Orthorhombic Zr2CuRh from first principles

This crystal was modelled from NbRh (Cmmm) by replacing Nb by Zr, then making a 1 + 1 superlattice of Rh and Cu (001) planes.

GPAW relaxed the cell in PBEsol, with GPAW's PBE PAW data sets, plane waves to 550 eV, Gaussian smearing of 0.1 eV. A copy was also relaxed with the machine-learned potential MACE-MPA-0 and BEEF-vdW (VASP).

Computing times, on virtual CPUs of a shared Intel Xeon server
Method | k-points | One run
PBEsol (GPAW) | 8×8×6 | 2 min on 6 CPUs
BEEF-vdW (VASP) | 8×8×6 | not given
r2SCAN (VASP) | 8×8×6 | not given
MACE-MPA-0 | n/a | under 1 s on 1 CPU
One run is the wall time to compute the 8-atom cell from scratch, at fixed geometry with those k-points, plus any analysis of its bands, orbitals and charges, which differs between methods.

The relaxed crystal lies within 0.1 Å of the higher symmetry P4/mmm. In a test of crystals so near a higher symmetry, about one in twenty had stopped over 1 meV per atom short of its minimum. BEEF-vdW is a GGA with nonlocal correlation for dispersion forces, fitted with surface chemistry in mind. The density of states is a broadened average over interpolated bands, and can be 20% or more from the value at the Fermi level itself.

The crystal is orthorhombic (Cmmm). Its primitive cell in fractional coordinates:
a, b, c = 4.635, 4.635, 6.335 Å; α, β, γ = 90°, 90°, 90.02°
Zr 0.751 0.751 0.0011
Zr 0.751 0.751 0.4989
Zr 0.249 0.249 0.0011
Zr 0.249 0.249 0.4989
Cu 0.2528 0.7472 0.25
Cu 0.7472 0.2528 0.25
Rh 0.2515 0.7485 0.75
Rh 0.7485 0.2515 0.75

At 0 K, MACE-MPA-0 finds it unstable, with imaginary vibration in a supercell of 64 atoms (down to 46i cm⁻¹).

Property | Method and value
Formation energy (eV/atom) | PBEsol gives −0.452, MACE-MPA-0 gives −0.450, BEEF-vdW gives −0.443
Volume per atom (Å³) | PBEsol gives 17.02, MACE-MPA-0 gives 17.70, BEEF-vdW gives 17.87
Bulk modulus (GPa) | MACE-MPA-0 gives 125
Density of states within 0.4 eV of E_F (states/eV per atom) | PBEsol gives 0.94, BEEF-vdW gives 1.00

It has no band gap in PBEsol, and the states at the Fermi level are mainly Zr d and Rh d.